Relaxed structures: ScRhNi2

In ScRhNi2, a fraction x of the Sc atoms was replaced by Y. Every composition used one cell of 12 atoms with 3 of these sites, and the atoms and the lattice relaxed.

ScRhNi2 (P4/mmm), spin-polarized, relaxed in GAM (VASP):
{"group": "P4/mmm", "cell": {"a": 3.792, "c": 3.904}, "sites": [["Ni", "2e", 0, 0.5, 0.5], ["Rh", "1c", 0.5, 0.5, 0], ["Sc", "1a", 0, 0, 0]]}

ScRhNi2 (started in P4/mmm), spin-polarized, relaxed in HSE12 (our DFT code) (doubtful: it relaxed to a cell whose proportions differ from the given one's by over 8%):
{"group": "C2/m", "cell": {"a": 5.149, "b": 5.147, "c": 4.208, "beta": 90.01}, "sites": [["Ni", "4f", 0.25, 0.25, 0.5], ["Rh", "2b", 0, 0.5, 0], ["Sc", "2a", 0, 0, 0]]}

YSc2Rh3Ni6 (C2/m), spin-polarized, relaxed in PBEsol (our DFT code):
{"group": "C2/m", "cell": {"a": 9.272, "b": 5.344, "c": 6.541, "beta": 90.17}, "sites": [["Ni", "4e", 0.25, 0.25, 0], ["Ni", "8j", 0.0828, 0.2569, 0.658], ["Rh", "2b", 0, 0.5, 0], ["Rh", "4i", 0.1716, 0, 0.3415], ["Sc", "4i", 0.1679, 0.5, 0.328], ["Y", "2a", 0, 0, 0]]}

YSc2Rh3Ni6 (C2/m), spin-polarized, relaxed in GAM (VASP):
{"group": "C2/m", "cell": {"a": 9.561, "b": 5.455, "c": 6.709, "beta": 90.99}, "sites": [["Ni", "4e", 0.25, 0.25, 0], ["Ni", "8j", 0.0826, 0.255, 0.6597], ["Rh", "2b", 0, 0.5, 0], ["Rh", "4i", 0.1715, 0, 0.3407], ["Sc", "4i", 0.1678, 0.5, 0.3289], ["Y", "2a", 0, 0, 0]]}

YSc2Rh3Ni6 (C2/m), spin-polarized, relaxed in r2SCAN+rVV10 (our DFT code):
{"group": "C2/m", "cell": {"a": 9.377, "b": 5.331, "c": 6.57, "beta": 91.28}, "sites": [["Ni", "4e", 0.25, 0.25, 0], ["Ni", "8j", 0.0828, 0.2569, 0.6582], ["Rh", "2b", 0, 0.5, 0], ["Rh", "4i", 0.1719, 0, 0.342], ["Sc", "4i", 0.168, 0.5, 0.3281], ["Y", "2a", 0, 0, 0]]}

YSc2Rh3Ni6 (C2/m), spin-polarized, relaxed in HSE06 (our DFT code) (doubtful: it relaxed to a cell whose proportions differ from the given one's by over 8%):
{"group": "C2/m", "cell": {"a": 9.877, "b": 5.255, "c": 6.699, "beta": 96.47}, "sites": [["Ni", "4e", 0.25, 0.25, 0], ["Ni", "8j", 0.0836, 0.2538, 0.6614], ["Rh", "2b", 0, 0.5, 0], ["Rh", "4i", 0.172, 0, 0.3433], ["Sc", "4i", 0.1663, 0.5, 0.33], ["Y", "2a", 0, 0, 0]]}

YSc2Rh3Ni6 (C2/m), spin-polarized, relaxed in HSE12 (our DFT code) (doubtful: it relaxed to a cell whose proportions differ from the given one's by over 8%):
{"group": "C2/m", "cell": {"a": 9.964, "b": 5.238, "c": 6.723, "beta": 97.39}, "sites": [["Ni", "4e", 0.25, 0.25, 0], ["Ni", "8j", 0.084, 0.2532, 0.6619], ["Rh", "2b", 0, 0.5, 0], ["Rh", "4i", 0.172, 0, 0.3435], ["Sc", "4i", 0.1658, 0.5, 0.3303], ["Y", "2a", 0, 0, 0]]}

Y2ScRh3Ni6 (C2/m), spin-polarized, relaxed in PBEsol (our DFT code):
{"group": "C2/m", "cell": {"a": 9.356, "b": 5.418, "c": 6.624, "beta": 90.36}, "sites": [["Ni", "4e", 0.25, 0.25, 0], ["Ni", "8j", 0.0851, 0.2435, 0.3208], ["Rh", "2b", 0, 0.5, 0], ["Rh", "4i", 0.1604, 0, 0.674], ["Sc", "2a", 0, 0, 0], ["Y", "4i", 0.1644, 0.5, 0.6601]]}

Y2ScRh3Ni6 (C2/m), spin-polarized, relaxed in GAM (VASP):
{"group": "C2/m", "cell": {"a": 9.649, "b": 5.537, "c": 6.794, "beta": 90.46}, "sites": [["Ni", "4e", 0.25, 0.25, 0], ["Ni", "8j", 0.0843, 0.2548, 0.6757], ["Rh", "2a", 0, 0, 0], ["Rh", "4i", 0.1614, 0.5, 0.3263], ["Sc", "2b", 0, 0.5, 0], ["Y", "4i", 0.1653, 0, 0.3384]]}

Y2ScRh3Ni6 (C2/m), spin-polarized, relaxed in r2SCAN+rVV10 (our DFT code):
{"group": "C2/m", "cell": {"a": 9.473, "b": 5.404, "c": 6.655, "beta": 90.93}, "sites": [["Ni", "4e", 0.25, 0.25, 0], ["Ni", "8j", 0.0844, 0.2569, 0.6782], ["Rh", "2a", 0, 0, 0], ["Rh", "4i", 0.161, 0.5, 0.3246], ["Sc", "2b", 0, 0.5, 0], ["Y", "4i", 0.1649, 0, 0.3396]]}

YRhNi2 (C2/m), spin-polarized, relaxed in r2SCAN (our DFT code):
{"group": "C2/m", "cell": {"a": 5.497, "b": 5.497, "c": 3.94, "beta": 90.01}, "sites": [["Ni", "4f", 0.25, 0.25, 0.5], ["Rh", "2b", 0, 0.5, 0], ["Y", "2a", 0, 0, 0]]}

YRhNi2 (started in C2/m), spin-polarized, relaxed in PBEsol (our DFT code):
{"group": "P4/mmm", "cell": {"a": 3.882, "c": 3.838}, "sites": [["Ni", "2e", 0, 0.5, 0.5], ["Rh", "1c", 0.5, 0.5, 0], ["Y", "1a", 0, 0, 0]]}

YRhNi2 (started in C2/m), spin-polarized, relaxed in GAM (VASP):
{"group": "P4/mmm", "cell": {"a": 3.971, "c": 3.974}, "sites": [["Ni", "2e", 0, 0.5, 0.5], ["Rh", "1c", 0.5, 0.5, 0], ["Y", "1a", 0, 0, 0]]}

YRhNi2 (C2/m), spin-polarized, relaxed in r2SCAN+rVV10 (our DFT code):
{"group": "C2/m", "cell": {"a": 5.477, "b": 5.477, "c": 3.918, "beta": 90.01}, "sites": [["Ni", "4f", 0.25, 0.25, 0.5], ["Rh", "2b", 0, 0.5, 0], ["Y", "2a", 0, 0, 0]]}

YRhNi2 (C2/m), spin-polarized, relaxed in HSE06 (our DFT code) (doubtful: it relaxed to a cell whose proportions differ from the given one's by over 8%):
{"group": "C2/m", "cell": {"a": 5.395, "b": 5.397, "c": 4.254, "beta": 90.04}, "sites": [["Ni", "4f", 0.25, 0.25, 0.5], ["Rh", "2b", 0, 0.5, 0], ["Y", "2a", 0, 0, 0]]}

YRhNi2 (C2/m), spin-polarized, relaxed in HSE12 (our DFT code) (doubtful: it relaxed to a cell whose proportions differ from the given one's by over 8%):
{"group": "C2/m", "cell": {"a": 5.382, "b": 5.384, "c": 4.318, "beta": 90.03}, "sites": [["Ni", "4f", 0.25, 0.25, 0.5], ["Rh", "2b", 0, 0.5, 0], ["Y", "2a", 0, 0, 0]]}
